Crystal record: MgGeSi2N4 (Pc)

This crystal was derived from MgZnSi2N4 (Pc; itself made from MgSiN2 by substitution) by replacing Zn by Ge.

We optimised the atoms and lattice with plane-wave PBEsol in VASP, keeping the symmetry. For comparison we relaxed it with the machine-learned potential PET-OMat-S.

Computing times, on virtual CPUs of a shared Intel Xeon server
Method | k-points | One run
PBEsol (VASP) | 6×5×6 | 3.4 min on 2 CPUs
PET-OMat-S | n/a | under 1 s on 1 CPU
One run is the wall time to compute the 16-atom cell from scratch, at fixed geometry with those k-points, plus any analysis of its bands, orbitals and charges, which differs between methods.

A machine-learned potential finds that this structure, once disturbed, distorts and gains at least 14 meV per atom.

data_MgGeSi2N4
_symmetry_space_group_name_H-M 'Pc'
_symmetry_Int_Tables_number 7
_cell_length_a 5.194
_cell_length_b 6.924
_cell_length_c 5.127
_cell_angle_alpha 90
_cell_angle_beta 93
_cell_angle_gamma 90
loop_
_atom_site_label
_atom_site_fract_x
_atom_site_fract_y
_atom_site_fract_z
N1 0.5126 0.0923 0.41
N2 0.9053 0.5942 0.0849
N3 0.329 0.6605 0.4592
N4 0.8202 0.2126 0.059
Mg1 0.4822 0.6275 0.0811
Si1 0.9963 0.6155 0.4187
Si2 0.5066 0.1345 0.0712
Ge1 0.9399 0.1325 0.4158

Mg has 4 N at 2.14 to 2.22 Å; Si has 4 N at 1.69 to 1.78 Å; Ge has 3 N at 1.98 to 2.24 Å.

Property | Method and value
Band gap (eV) | PBEsol gives 1.55
Formation energy (eV/atom) | PBEsol gives −0.835, PET-OMat-S gives −0.753
Volume per atom (Å³) | PBEsol gives 11.51, PET-OMat-S gives 11.79
Harmonic-mean electron mass (m_e) | PBEsol gives 0.508
Harmonic-mean hole mass (m_e) | PBEsol gives 0.79

In PBEsol the gap is indirect; the valence edge is mainly N p and Ge s.

At 0 K, PET-OMat-S finds it unstable against strain.